Relaxed structures: MoNi5Al4

Biaxial strain was applied to MoNi5Al4 in the (001) plane. Positive strain is tensile. The atoms and the rest of the lattice relaxed, so that the only stress is the imposed one.

MoNi5Al4 (P4/mmm), relaxed in r2SCAN (VASP):
{"group": "P4/mmm", "cell": {"a": 2.785, "c": 15.384}, "sites": [["Al", "2g", 0, 0, 0.2093], ["Al", "2g", 0, 0, 0.4031], ["Mo", "1a", 0, 0, 0], ["Ni", "1d", 0.5, 0.5, 0.5], ["Ni", "2h", 0.5, 0.5, 0.1146], ["Ni", "2h", 0.5, 0.5, 0.3064]]}

MoNi5Al4 (P4/mmm), relaxed in PBEsol (GPAW):
{"group": "P4/mmm", "cell": {"a": 2.781, "c": 15.433}, "sites": [["Al", "2g", 0, 0, 0.2081], ["Al", "2g", 0, 0, 0.4027], ["Mo", "1a", 0, 0, 0], ["Ni", "1d", 0.5, 0.5, 0.5], ["Ni", "2h", 0.5, 0.5, 0.1126], ["Ni", "2h", 0.5, 0.5, 0.3056]]}

MoNi5Al4 (P4/mmm), relaxed in AM05 (VASP):
{"group": "P4/mmm", "cell": {"a": 2.78, "c": 15.371}, "sites": [["Al", "2g", 0, 0, 0.2082], ["Al", "2g", 0, 0, 0.4028], ["Mo", "1a", 0, 0, 0], ["Ni", "1d", 0.5, 0.5, 0.5], ["Ni", "2h", 0.5, 0.5, 0.1129], ["Ni", "2h", 0.5, 0.5, 0.3057]]}

MoNi5Al4 (P4/mmm), +0.5% biaxial strain in the (001) plane, relaxed in r2SCAN (VASP):
{"group": "P4/mmm", "cell": {"a": 2.799, "c": 15.275}, "sites": [["Al", "2g", 0, 0, 0.2094], ["Al", "2g", 0, 0, 0.4032], ["Mo", "1a", 0, 0, 0], ["Ni", "1d", 0.5, 0.5, 0.5], ["Ni", "2h", 0.5, 0.5, 0.1147], ["Ni", "2h", 0.5, 0.5, 0.3065]]}

MoNi5Al4 (P4/mmm), +0.5% biaxial strain in the (001) plane, relaxed in PBEsol (GPAW):
{"group": "P4/mmm", "cell": {"a": 2.795, "c": 15.318}, "sites": [["Al", "2g", 0, 0, 0.2082], ["Al", "2g", 0, 0, 0.4028], ["Mo", "1a", 0, 0, 0], ["Ni", "1d", 0.5, 0.5, 0.5], ["Ni", "2h", 0.5, 0.5, 0.1128], ["Ni", "2h", 0.5, 0.5, 0.3057]]}

MoNi5Al4 (P4/mmm), +1% biaxial strain in the (001) plane, relaxed in r2SCAN (VASP):
{"group": "P4/mmm", "cell": {"a": 2.813, "c": 15.169}, "sites": [["Al", "2g", 0, 0, 0.2094], ["Al", "2g", 0, 0, 0.4033], ["Mo", "1a", 0, 0, 0], ["Ni", "1d", 0.5, 0.5, 0.5], ["Ni", "2h", 0.5, 0.5, 0.1148], ["Ni", "2h", 0.5, 0.5, 0.3067]]}

MoNi5Al4 (P4/mmm), +1% biaxial strain in the (001) plane, relaxed in PBEsol (GPAW):
{"group": "P4/mmm", "cell": {"a": 2.809, "c": 15.208}, "sites": [["Al", "2g", 0, 0, 0.2082], ["Al", "2g", 0, 0, 0.4028], ["Mo", "1a", 0, 0, 0], ["Ni", "1d", 0.5, 0.5, 0.5], ["Ni", "2h", 0.5, 0.5, 0.1129], ["Ni", "2h", 0.5, 0.5, 0.3059]]}

MoNi5Al4 (P4/mmm), +1.5% biaxial strain in the (001) plane, relaxed in r2SCAN (VASP):
{"group": "P4/mmm", "cell": {"a": 2.826, "c": 15.07}, "sites": [["Al", "2g", 0, 0, 0.2095], ["Al", "2g", 0, 0, 0.4033], ["Mo", "1a", 0, 0, 0], ["Ni", "1d", 0.5, 0.5, 0.5], ["Ni", "2h", 0.5, 0.5, 0.1149], ["Ni", "2h", 0.5, 0.5, 0.3068]]}

MoNi5Al4 (P4/mmm), +1.5% biaxial strain in the (001) plane, relaxed in PBEsol (GPAW):
{"group": "P4/mmm", "cell": {"a": 2.823, "c": 15.104}, "sites": [["Al", "2g", 0, 0, 0.2083], ["Al", "2g", 0, 0, 0.4029], ["Mo", "1a", 0, 0, 0], ["Ni", "1d", 0.5, 0.5, 0.5], ["Ni", "2h", 0.5, 0.5, 0.1131], ["Ni", "2h", 0.5, 0.5, 0.306]]}

MoNi5Al4 (P4/mmm), +1.5% biaxial strain in the (001) plane, relaxed in AM05 (VASP):
{"group": "P4/mmm", "cell": {"a": 2.822, "c": 15.057}, "sites": [["Al", "2g", 0, 0, 0.2084], ["Al", "2g", 0, 0, 0.4029], ["Mo", "1a", 0, 0, 0], ["Ni", "1d", 0.5, 0.5, 0.5], ["Ni", "2h", 0.5, 0.5, 0.1133], ["Ni", "2h", 0.5, 0.5, 0.3061]]}

MoNi5Al4 (P4/mmm), +1.5% biaxial strain in the (001) plane, other dimensions held, relaxed in r2SCAN (VASP):
{"group": "P4/mmm", "cell": {"a": 2.826, "c": 15.383}, "sites": [["Al", "2g", 0, 0, 0.209], ["Al", "2g", 0, 0, 0.4031], ["Mo", "1a", 0, 0, 0], ["Ni", "1d", 0.5, 0.5, 0.5], ["Ni", "2h", 0.5, 0.5, 0.1141], ["Ni", "2h", 0.5, 0.5, 0.3064]]}

MoNi5Al4 (P4/mmm), +1.5% biaxial strain in the (001) plane, other dimensions held, relaxed in PBEsol (GPAW):
{"group": "P4/mmm", "cell": {"a": 2.823, "c": 15.434}, "sites": [["Al", "2g", 0, 0, 0.2078], ["Al", "2g", 0, 0, 0.4027], ["Mo", "1a", 0, 0, 0], ["Ni", "1d", 0.5, 0.5, 0.5], ["Ni", "2h", 0.5, 0.5, 0.1121], ["Ni", "2h", 0.5, 0.5, 0.3056]]}
